BaSr8Ca4 (I4/m)

The starting structure is a calculated one from the Alexandria database (agm006052378).

The geometry is from r2SCAN (our DFT code, 500 eV cutoff) under symmetry constraints. Single-point runs followed with the hybrid HSE06 (our DFT code). Values from PBEsol (our DFT code) and the machine-learned potential SevenNet-l3i5 follow a separate relaxation.

Computing times, on virtual CPUs of a shared AMD EPYC server
Method | k-points | One run
r2SCAN (our DFT code) | 6×6×6 | 1.8 min on 2 CPUs
r2SCAN (VASP) | 6×6×6 | not given
PBEsol (our DFT code) | 6×6×6 | 77 s on 2 CPUs
r2SCAN+SOC (our DFT code) | 6×6×6 | 76 s on 8 CPUs
HSE06 (our DFT code) | 6×6×6 | 83 s on 16 CPUs
HSE03 (our DFT code) | 6×6×6 | 85 s on 16 CPUs
SevenNet-l3i5 | n/a | under 1 s on 1 CPU
One run is the wall time to compute the 13-atom cell from scratch, at fixed geometry with those k-points, plus any analysis of its bands, orbitals and charges, which differs between methods.

HSE06 tends to make a metal's bands too wide and its moments too large, so a GGA is often nearer to measurement. The density of states is a broadened average over interpolated bands, and can be 20% or more from the value at the Fermi level itself.

The crystal is tetragonal (I4/m). Its primitive cell in extended XYZ format, in Å:
13
Lattice="0 0 -5.9745 7.59 -7.59 -2.9873 -7.59 -7.59 2.9873" pbc="T T T"
Ca 4.035 -5.198 -2.987
Ca -4.035 -9.982 -2.987
Ca 2.392 -11.625 -5.975
Ca -2.392 -3.555 0
Sr -1.802 -6.401 -2.987
Sr 1.802 -8.779 -2.987
Sr 1.189 -5.788 -5.975
Sr -1.189 -9.391 0
Sr 0.625 -2.956 -2.987
Sr -0.625 -12.224 -2.987
Sr 4.634 -8.215 -5.975
Sr -4.634 -6.965 0
Ba 0 0 0

Property | Method and value
Formation energy (eV/atom) | r2SCAN gives 0.017, PBEsol gives 0.015, SevenNet-l3i5 gives 0.010
Volume per atom (Å³) | r2SCAN gives 52.95, PBEsol gives 48.85, SevenNet-l3i5 gives 51.13
Bulk modulus (GPa) | PBEsol gives 14, SevenNet-l3i5 gives 13
Density of states within 0.4 eV of E_F (states/eV per atom) | r2SCAN gives 1.23, HSE06 gives 1.02, PBEsol gives 1.41
Shear modulus (GPa) | PBEsol gives 6, SevenNet-l3i5 gives 6
Debye temperature from elasticity (K) | PBEsol gives 143, SevenNet-l3i5 gives 137

It has no band gap in r2SCAN. It has none in HSE06 or HSE03 either.

At 0 K, PBEsol finds no imaginary vibration at the zone centre.